Computed properties of Ag2CdSiSe4 (Aem2)

This crystal was derived from Cu2CdSiSe4 (I-4; itself made from CuGaSe2 by substitution) by replacing Cu by Ag, then rearranging the Ag and Cd atoms into a pattern of space group Aem2.

The geometry is from PBEsol (VASP, 450 eV cutoff) under symmetry constraints. Single-point runs followed with the hybrid HSE06@PBE (GPAW). Values from the machine-learned potential MACE-MPA-0 follow a separate relaxation.

Computing times, on virtual CPUs of a shared server
Method | k-points | One run
PBEsol (VASP) | 4×4×3 | not given
HSE06@PBE (GPAW) | 2×2×2 | 3.1 min on 4 CPUs
MACE-MPA-0 | n/a | under 1 s on 1 CPU
One run is the wall time to compute the 16-atom cell from scratch, at fixed geometry with those k-points, plus any analysis of its bands, orbitals and charges, which differs between methods.

data_Ag2CdSiSe4
_symmetry_space_group_name_H-M 'Aem2'
_symmetry_Int_Tables_number 39
_cell_length_a 8.395
_cell_length_b 8.397
_cell_length_c 11.368
_cell_angle_alpha 90
_cell_angle_beta 90
_cell_angle_gamma 90
loop_
_atom_site_label
_atom_site_fract_x
_atom_site_fract_y
_atom_site_fract_z
Si1 0.2501 0.25 0.2497
Ag1 0.2346 0.25 0.7507
Ag2 0 0 0.0039
Cd1 0.5 0 0.4958
Se1 0.4845 0.25 0.1386
Se2 0.0319 0.25 0.1327
Se3 0.2449 0.0239 0.3643

Property | Method and value
Band gap (eV) | PBEsol gives 0.32, HSE06@PBE gives 1.37
Formation energy (eV/atom) | PBEsol gives −0.316, MACE-MPA-0 gives −0.375
Volume per atom (Å³) | PBEsol gives 25.04, MACE-MPA-0 gives 26.66
Bulk modulus (GPa) | MACE-MPA-0 gives 43
Harmonic-mean electron mass (m_e) | PBEsol gives 0.072

In PBEsol the gap is direct in this ordered cell; the valence edge is mainly Se p and Ag d.

At 0 K, MACE-MPA-0 finds no imaginary vibration at the zone centre. In PBEsol another ordering, of space group C2, lies 6 meV/atom lower.